Relaxed structures: Ti2TaMoS8

One point defect at a time was put into Ti2TaMoS8: S vacancy (site 1 of 4); Ta-on-Ti antisite. The perfect cell has 24 atoms. Its lattice was held, and the atoms relaxed.

Ti2TaMoS8 (Imm2), relaxed in r2SCAN+D3(BJ):
{"group": "Imm2", "cell": {"a": 3.289, "b": 24.253, "c": 5.702}, "sites": [["Mo", "2a", 0, 0, 0.3343], ["S", "4d", 0, 0.0637, 0.6628], ["S", "4d", 0, 0.1882, 0.3335], ["S", "4d", 0, 0.3121, 0.3351], ["S", "4d", 0, 0.4374, 0.6697], ["Ta", "2b", 0, 0.5, 0.3289], ["Ti", "4d", 0, 0.2492, 0.6675]]}

Ti2TaMoS8 (Imm2), relaxed in rVV10:
{"group": "Imm2", "cell": {"a": 3.333, "b": 24.359, "c": 5.776}, "sites": [["Mo", "2a", 0, 0, 0.3333], ["S", "4d", 0, 0.0643, 0.6623], ["S", "4d", 0, 0.1887, 0.3304], ["S", "4d", 0, 0.3135, 0.3389], ["S", "4d", 0, 0.4367, 0.6692], ["Ta", "2b", 0, 0.5, 0.3294], ["Ti", "4d", 0, 0.2457, 0.6678]]}

Ti2TaMoS8 (Imm2), relaxed in r2SCAN+D3(BJ)-ATM:
{"group": "Imm2", "cell": {"a": 3.293, "b": 24.467, "c": 5.71}, "sites": [["Mo", "2a", 0, 0, 0.3342], ["S", "4d", 0, 0.0631, 0.6627], ["S", "4d", 0, 0.1887, 0.3337], ["S", "4d", 0, 0.3115, 0.3353], ["S", "4d", 0, 0.438, 0.6695], ["Ta", "2b", 0, 0.5, 0.3287], ["Ti", "4d", 0, 0.2492, 0.6675]]}

A neutral S vacancy (site 1 of 4) in Ti2TaMoS8 (Imm2), 24-atom cell, relaxed in r2SCAN+D3(BJ):
23
Lattice="-6.5779 0 0 -3.2889 0 5.7015 -1.6445 12.1265 -2.8508" pbc="T T T"
Ta -6.688 12.082 -1.962
Ta -3.186 12.081 -1.962
Ti -4.93 6.052 -0.96
Ti -1.641 6.064 -0.96
S -8.226 10.508 -0.944
S -4.937 10.937 -0.924
S -8.222 4.562 0.943
S -4.927 4.556 0.947
S -8.218 7.566 0.941
S -4.932 7.564 0.931
Mo -8.226 12.084 0.98
S -6.582 1.53 1.949
Ti -6.574 6.057 1.892
Ti -3.286 6.062 1.892
S -9.902 10.542 1.892
S -6.549 10.542 1.892
S -9.866 4.555 3.788
S -6.572 4.554 3.793
S -9.858 7.563 3.793
S -6.58 7.559 3.791
Mo -3.293 -0.001 3.925
S -8.212 1.534 4.749
S -4.951 1.533 4.75

A neutral S vacancy (site 1 of 4) in Ti2TaMoS8 (Imm2), 24-atom cell, relaxed in rVV10:
23
Lattice="-6.6655 0 0 -3.3327 0 5.7763 -1.6664 12.1795 -2.8881" pbc="T T T"
Ta -6.771 12.139 -1.99
Ta -3.23 12.138 -1.99
Ti -4.998 6.113 -0.967
Ti -1.664 6.111 -0.968
S -8.333 10.544 -0.964
S -5.001 10.965 -0.945
S -8.33 4.561 0.957
S -4.998 4.558 0.959
S -8.333 7.6 0.965
S -4.997 7.601 0.957
Mo -8.333 12.138 0.984
Ti -3.332 6.042 1.923
Ti -6.663 6.068 1.923
S -10.029 10.577 1.909
S -6.638 10.577 1.909
S -6.667 1.556 1.969
S -9.993 7.609 3.839
S -6.668 7.613 3.841
S -9.998 4.566 3.855
S -6.662 4.574 3.855
Mo -3.334 0.001 3.964
S -8.319 1.559 4.804
S -5.015 1.558 4.804

A neutral S vacancy (site 1 of 4) in Ti2TaMoS8 (Imm2), 24-atom cell, relaxed in r2SCAN+D3(BJ)-ATM:
23
Lattice="-6.5863 0 0 -3.2931 0 5.7104 -1.6466 12.2334 -2.8552" pbc="T T T"
Ta -6.699 12.186 -1.966
Ta -3.188 12.185 -1.966
Ti -4.937 6.106 -0.962
Ti -1.643 6.118 -0.962
S -8.236 10.611 -0.944
S -4.944 11.049 -0.923
S -8.232 4.617 0.944
S -4.933 4.611 0.947
S -8.228 7.622 0.941
S -4.938 7.619 0.932
Mo -8.237 12.188 0.983
Mo -4.944 12.229 1.079
Ti -6.582 6.112 1.894
Ti -3.29 6.119 1.894
S -9.914 10.645 1.896
S -6.559 10.645 1.895
S -6.591 1.527 1.953
S -9.879 4.61 3.793
S -6.58 4.608 3.798
S -9.871 7.618 3.798
S -6.588 7.613 3.796
S -8.223 1.531 4.758
S -4.957 1.53 4.759

A neutral Ta-on-Ti antisite in Ti2TaMoS8 (Imm2), 24-atom cell, relaxed in r2SCAN+D3(BJ):
24
Lattice="-6.5779 0 0 -3.2889 0 5.7015 -1.6445 12.1265 -2.8508" pbc="T T T"
Ti -4.926 6.064 -0.957
Ti -1.654 6.064 -0.958
S -8.221 10.585 -0.929
S -4.933 10.584 -0.929
S -8.22 4.541 0.945
S -4.937 4.541 0.945
S -8.22 7.587 0.946
S -4.937 7.587 0.946
Ta -4.932 0.001 0.972
Ta -1.644 -0.001 0.971
S -6.577 1.543 1.921
S -3.288 1.543 1.921
Ti -6.579 6.06 1.909
Ta -3.29 6.063 1.898
S -9.866 10.611 1.881
S -6.577 10.61 1.881
Mo -6.577 0.002 3.794
Mo -3.288 0.001 3.794
S -9.868 4.54 3.801
S -6.579 4.551 3.798
S -9.868 7.585 3.801
S -6.579 7.571 3.797
S -8.222 1.517 4.732
S -4.932 1.517 4.733

A neutral Ta-on-Ti antisite in Ti2TaMoS8 (Imm2), 24-atom cell, relaxed in rVV10:
24
Lattice="-6.6655 0 0 -3.3327 0 5.7763 -1.6664 12.1795 -2.8881" pbc="T T T"
Ti -4.99 6.094 -0.973
Ti -1.679 6.094 -0.973
S -8.33 10.616 -0.94
S -4.998 10.616 -0.94
Ta -4.998 0.002 0.982
Ta -1.665 0 0.981
S -8.329 4.546 0.953
S -5.005 4.547 0.953
S -8.328 7.63 0.958
S -5.006 7.63 0.958
S -6.664 1.566 1.947
S -3.331 1.566 1.947
Ti -6.667 6.08 1.934
Ta -3.334 6.086 1.921
S -9.997 10.639 1.908
S -6.664 10.639 1.908
Mo -6.664 0.003 3.848
Mo -3.331 0.002 3.848
S -6.667 4.558 3.847
S -6.667 7.616 3.845
S -10 4.547 3.852
S -10 7.63 3.851
S -8.331 1.544 4.796
S -4.997 1.544 4.797

A neutral Ta-on-Ti antisite in Ti2TaMoS8 (Imm2), 24-atom cell, relaxed in r2SCAN+D3(BJ)-ATM:
24
Lattice="-6.5863 0 0 -3.2931 0 5.7104 -1.6466 12.2334 -2.8552" pbc="T T T"
Ti -4.932 6.117 -0.957
Ti -1.655 6.117 -0.957
S -8.232 10.692 -0.932
S -4.94 10.691 -0.932
S -8.231 4.595 0.948
S -4.942 4.595 0.948
S -8.231 7.641 0.949
S -4.942 7.641 0.949
Ta -4.939 0 0.972
Ta -1.647 -0.001 0.972
S -6.586 1.542 1.923
S -3.293 1.542 1.923
Ti -6.587 6.115 1.912
Ta -3.294 6.117 1.902
S -9.879 10.718 1.883
S -6.586 10.717 1.883
Mo -6.586 0.001 3.799
Mo -3.293 0 3.798
S -9.88 4.592 3.807
S -6.586 4.606 3.804
S -9.88 7.638 3.808
S -6.586 7.624 3.805
S -8.233 1.517 4.739
S -4.939 1.517 4.739
